Computed properties of K3LaTb2S6 (C2/m)

K3LaTb2S6 was derived from KTbS2 (R-3m) by replacing 33.3% of the Tb by La in an ordered pattern.

We optimised the atoms and lattice with plane-wave PBEsol in our DFT code, keeping the symmetry. We then ran the hybrid HSE06 (VASP) on the result. For comparison we relaxed it with the machine-learned potential MACE-MPA-0.

Computing times, on virtual CPUs of a shared AMD EPYC server
Method | k-points | One run
PBEsol (our DFT code) | 4×4×3 | 82 s on 2 CPUs
r2SCAN (our DFT code) | 4×4×3 | 2.4 min on 2 CPUs
SCAN+rVV10 (VASP) | 4×4×3 | not given
CAM-B3LYP (VASP) | 2×2×2 | not given
HSE06 (VASP) | 2×2×2 | not given
MACE-MPA-0 | n/a | under 1 s on 1 CPU
One run is the wall time to compute the 12-atom cell from scratch, at fixed geometry with those k-points, plus any analysis of its bands, orbitals and charges, which differs between methods.

The formation energy's elemental references include the S8 molecule. PBEsol: Without U the 4f levels lie too near the Fermi level. HSE06: An open 4f shell can settle in one of several states. Bulk K3LaTb2S6 was computed with parallel spins. At its relaxed geometry under PBEsol, the lower of two antiparallel starts ends within 15 meV per magnetic atom, so the true order is left open.

The crystal is monoclinic, C2/m (No. 12), with a = 7.087 Å, b = 12.276 Å, c = 7.614 Å, β = 108.1°. Its sites are S 8j (0.259, 0.1724, 0.295), 4i (0.223, 0, 0.705); K 2a (0, 0, 0), 4g (0, 0.3344, 0); La 2d (0, 1/2, 1/2); Tb 4h (0, 0.1668, 1/2).

At 0 K, PBEsol finds no imaginary vibration at the zone centre. Its PBEsol energy of mixing from KTbS2 and KLaS2 in the R-3m structure is +5 meV/atom.

Property | Method and value
Band gap (eV) | PBEsol gives 0.20, HSE06 gives 3.23
Formation energy (eV/atom) | PBEsol gives −1.913, MACE-MPA-0 gives −1.906
Spin moment per atom (μB) | PBEsol gives 1.00, HSE06 gives 1.00
Volume per atom (Å³) | PBEsol gives 26.23, MACE-MPA-0 gives 27.50

The PBEsol gap is so narrow that the bands may be crossed or inverted. CAM-B3LYP typically makes a semiconductor's gap 2.5 eV too wide. The hybrid CAM-B3LYP in the program VASP disagrees on the band gap, giving 6.06 eV.